Relaxed structures: ZrNbW2N4

In ZrNbW2N4, every W atom was replaced by Ti, V or Mo. Each began in the structure of ZrNbW2N4, and the atoms and the lattice relaxed within its symmetry.

ZrNbTi2N4 (Pmm2), relaxed in PBEsol:
{"group": "Pmm2", "cell": {"a": 2.996, "b": 5.271, "c": 5.17}, "sites": [["N", "2g", 0, 0.2422, 0.0099], ["N", "2h", 0.5, 0.2475, 0.4901], ["Nb", "1a", 0, 0, 0.6652], ["Ti", "1b", 0, 0.5, 0.3316], ["Ti", "1c", 0.5, 0, 0.1678], ["Zr", "1d", 0.5, 0.5, 0.8354]]}

ZrNbV2N4 (Pmm2), relaxed in PBEsol:
{"group": "Pmm2", "cell": {"a": 2.924, "b": 5.308, "c": 4.998}, "sites": [["N", "2g", 0, 0.238, 0.0171], ["N", "2h", 0.5, 0.2492, 0.4812], ["Nb", "1a", 0, 0, 0.6618], ["V", "1b", 0, 0.5, 0.3368], ["V", "1c", 0.5, 0, 0.1664], ["Zr", "1d", 0.5, 0.5, 0.8385]]}

ZrNbMo2N4 (Pmm2), relaxed in PBEsol:
{"group": "Pmm2", "cell": {"a": 2.953, "b": 5.531, "c": 5.082}, "sites": [["Mo", "1b", 0, 0.5, 0.3359], ["Mo", "1c", 0.5, 0, 0.1655], ["N", "2g", 0, 0.2405, 0.0102], ["N", "2h", 0.5, 0.2462, 0.4884], ["Nb", "1a", 0, 0, 0.669], ["Zr", "1d", 0.5, 0.5, 0.8323]]}

ZrNbTi2N4 (Pmm2), held on the lattice of ZrNbW2N4, relaxed in r2SCAN:
{"group": "Pmm2", "cell": {"a": 2.949, "b": 5.649, "c": 5.11}, "sites": [["N", "2g", 0, 0.2409, 0.0075], ["N", "2h", 0.5, 0.2472, 0.4926], ["Nb", "1a", 0, 0, 0.6681], ["Ti", "1b", 0, 0.5, 0.3339], ["Ti", "1c", 0.5, 0, 0.1642], ["Zr", "1d", 0.5, 0.5, 0.8336]]}

ZrNbTi2N4 (Pmm2), held on the lattice of ZrNbW2N4, relaxed in PBEsol:
{"group": "Pmm2", "cell": {"a": 2.942, "b": 5.57, "c": 5.1}, "sites": [["N", "2g", 0, 0.2409, 0.008], ["N", "2h", 0.5, 0.2469, 0.4922], ["Nb", "1a", 0, 0, 0.6674], ["Ti", "1b", 0, 0.5, 0.3323], ["Ti", "1c", 0.5, 0, 0.1659], ["Zr", "1d", 0.5, 0.5, 0.834]]}
